Computed properties of LaPtP (I41md)

This crystal was modelled from LaRhP (I41md) by replacing Rh by Pt.

Method
The geometry is from r2SCAN (our DFT code, 500 eV cutoff) under symmetry constraints. Values from the hybrid HSE06 (our DFT code) follow a separate relaxation.

Computing times, on virtual CPUs of a shared AMD EPYC server
Method | k-points | One run
r2SCAN (our DFT code) | 10×10×10 | 76 s on 1 CPU
r2SCAN+SOC (our DFT code) | 10×10×10 | 96 s on 2 CPUs
HSE06 (our DFT code) | 8×8×8 | 50 s on 8 CPUs
HSE12s (our DFT code) | 8×8×8 | 52 s on 8 CPUs
One run is the wall time to compute the 6-atom cell from scratch, at fixed geometry with those k-points, plus any analysis of its bands, orbitals and charges, which differs between methods.

The formation energy's elemental references include orthorhombic P. The plasma energy is the unscreened one, from the bands' slopes on the Fermi surface, which was sampled on a fine grid of its own, and not on the k-mesh. It is not the plasmon's energy, which is shifted by transitions between bands. Among metals that have been measured, Drude fits to optical data mostly come within 10% of such values for simple and noble metals. They are up to about 40% lower for transition metals and their compounds, and lower still for strongly correlated ones. The mean over directions is a root mean square, and can be far from the value in any one direction: here the values in the basal plane and along c differ by a factor of up to 1.6. Spin-orbit coupling can matter with Pt: in tests on metals with 5d elements, it lowered the plasma energy by 5% typically and 17% at most. The resistivity is only the part that phonons cause in a perfect, ordered crystal, by the Boltzmann equation with harmonic phonons and no thermal expansion. In tests, half of 74 compounds measured 1.1 to 2 times r2SCAN's value, or 1.2 to 2.1 times PBEsol's, in part from their defects. A quarter measured more, carbides often several times as much, and a few about a third less than was computed. Spin-orbit coupling is left out, and can matter with Pt: in tests with Ta, W, Re, Ir and Pt, leaving it out put the resistivity 4 to 36% low. The mean over directions is the inverse of the mean conductivity, and is near a polycrystal's value. HSE06 tends to make a metal's bands too wide and its moments too large, so a GGA is often nearer to measurement.

Structure
The crystal is tetragonal (I41md). Its primitive cell in extended XYZ format, in Å:
6
Lattice="0 -4.1803 0 -4.1803 0 0 2.0902 -2.0902 -7.2864" pbc="T T T"
P 0 -4.18 -6.101
P 0 -2.09 -2.458
Pt -2.09 -2.09 -1.27
Pt 0 -2.09 -4.913
La 0 -4.18 -0.022
La -2.09 -4.18 -3.665

Properties
Method | Formation energy (eV/atom) | Volume per atom (Å³) | Resistivity from phonons at 300 K (mean over directions), in μΩ cm | Drude plasma energy (mean over directions), in eV
r2SCAN | −1.551 | 21.22 | 89.6 | 2.45
HSE06 | −1.595 | 21.03 | n/a | n/a

It has no band gap in r2SCAN. It has none in HSE06 or HSE12s either. MS-B86bl in the program VASP has no result, as it failed a test of convergence.

Stability
At 0 K, r2SCAN finds no imaginary vibration in a supercell of 162 atoms.